Triclinic HfZrTi6O16 from first principles

This crystal was built from HfTi3O8 (Cm; itself made from TiO2 by substitution) by replacing 50% of the Hf by Zr in an ordered pattern.

How was it computed?
Quantum ESPRESSO relaxed the cell in PBE, with GBRV 1.5 ultrasoft PBE pseudopotentials, cutoffs of 45 Ry for the orbitals and 360 Ry for the density, and Gaussian smearing of 0.02 eV. That geometry also served for the hybrid HSE06 (VASP).

Computing times, on virtual CPUs of a shared server
Method | k-points | One run
PBE (Quantum ESPRESSO) | 4×3×3 | 5.6 min on 8 CPUs
revTPSS (VASP) | 4×3×3 | not given
HSE06 (VASP) | 2×2×2 | not given
One run is the wall time to compute the 24-atom cell from scratch, at fixed geometry with those k-points, plus any analysis of its bands, orbitals and charges, which differs between methods.

Where are the atoms?
The crystal is triclinic (P1). Its primitive cell in fractional coordinates:
a, b, c = 5.673, 7.744, 7.893 Å; α, β, γ = 104.2°, 77.13°, 70.03°
O 0.0433 0.7424 0.0152
O 0.0445 0.2425 0.0162
O 0.7 0.0483 0.8921
O 0.703 0.5468 0.8917
O 0.6874 0.6376 0.2375
O 0.6836 0.1378 0.2364
O 0.811 0.1979 0.6034
O 0.8106 0.6986 0.6048
O 0.5764 0.9872 0.5257
O 0.5765 0.4872 0.5256
O 0.1921 0.8047 0.4132
O 0.1901 0.3057 0.4114
O 0.1917 0.8846 0.7298
O 0.1936 0.3834 0.7279
O 0.2866 0.9525 0.0976
O 0.2885 0.4517 0.0964
Ti 0.0015 0.9976 0.9851
Ti 0.0027 0.4976 0.9843
Ti 0.5168 0.7456 0.4989
Ti 0.5168 0.2455 0.4989
Ti 0.8752 0.9371 0.6254
Ti 0.8763 0.4367 0.624
Zr 0.3667 0.6904 0.1295
Hf 0.3652 0.1906 0.1288

What does the calculation predict?
Property | Method and value
Band gap (eV) | PBE gives 2.33, HSE06 gives 3.81
Formation energy (eV/atom) | PBE gives −3.146
Volume per atom (Å³) | PBE gives 12.40

In PBE the gap is indirect; the valence edge is mainly O p; the conduction edge is mainly Ti d. The tight-binding model GFN1-xTB disagrees on the volume per atom, giving 11.04 Å³.

What is known of its stability?
At 0 K, the machine-learned potential MACE-MPA-0+D3(BJ) finds no imaginary vibration in a supercell of 48 atoms.